Crystal record: Cr3Al4 (I4/mmm)

The starting structure is a calculated one from the Alexandria database (agm003257683).

Our DFT code relaxed the cell in PBEsol, with our DFT code's soft PAW datasets, plane waves to 420 eV, Gaussian smearing of 0.1 eV. That geometry also served for the hybrid HSE06 (our DFT code). A copy was also relaxed with the machine-learned potential PET-OMat-S.

Computing times, on virtual CPUs of a shared AMD EPYC server
Method | k-points | One run
PBEsol (our DFT code) | 11×11×11 | 55 s on 1 CPU
r2SCAN (VASP) | 11×11×11 | not given
MVS (VASP) | 11×11×11 | not given
HSE06 (our DFT code) | 10×10×10 | 71 s on 16 CPUs
HSEsol (our DFT code) | 10×10×10 | 74 s on 16 CPUs
PET-OMat-S | n/a | under 1 s on 1 CPU
PBEsol+DMFT (w2dynamics) | 12×12×12 | not given
One run is the wall time to compute the 7-atom cell from scratch, at fixed geometry with those k-points, plus any analysis of its bands, orbitals and charges, which differs between methods. DMFT's k-points and times are for primitive cells, which can have fewer atoms, and one run covers its bands and all the iterations of its loop.

HSE06 tends to make a metal's bands too wide and its moments too large, so a GGA is often nearer to measurement. The density of states is a broadened average over interpolated bands, and can be 20% or more from the value at the Fermi level itself. The spins were started parallel, and another order may lie lower.

The crystal is tetragonal (I4/mmm). Its primitive cell in JSON:
{"lattice_angstrom": [[0.0, -2.9922, 0.0], [-2.9922, 0.0, 0.0], [1.4961, -1.4961, -10.339]], "species": ["Al", "Al", "Al", "Al", "Cr", "Cr", "Cr"], "fractional": [[0.1512, 0.8488, 0.6976], [0.8488, 0.1512, 0.3024], [0.4311, 0.5689, 0.1378], [0.5689, 0.4311, 0.8622], [0.0, 0.0, 0.0], [0.2789, 0.7211, 0.4421], [0.7211, 0.2789, 0.5579]]}

At 0 K, PBEsol finds no imaginary vibration at the zone centre.

Formation energy (eV/atom): PBEsol gives −0.091, PET-OMat-S gives −0.107
Spin moment per atom (μB): PBEsol gives 0.27, HSE06 gives 0.28
Volume per atom (Å³): PBEsol gives 13.22, PET-OMat-S gives 13.58
Bulk modulus (GPa): PBEsol gives 149, PET-OMat-S gives 139
Density of states at E_F (states/eV per atom): PBEsol gives 0.49, HSE06 gives 0.25
Shear modulus (GPa): PBEsol gives 98, PET-OMat-S gives 82

It has no band gap in PBEsol, and the states at the Fermi level are mainly Cr d. It has none in HSE06 or HSEsol either. Dynamical mean-field theory (PBEsol+DMFT in w2dynamics; U = 4.5 eV and J = 0.7 eV on Cr d) describes the paramagnet at 600 K. Such results depend on U and J. The paramagnet is a bad metal, in which d electrons of Cr scatter too strongly to form quasiparticles, so it has no mass enhancement. It has unscreened d moments of up to 1.8 μB.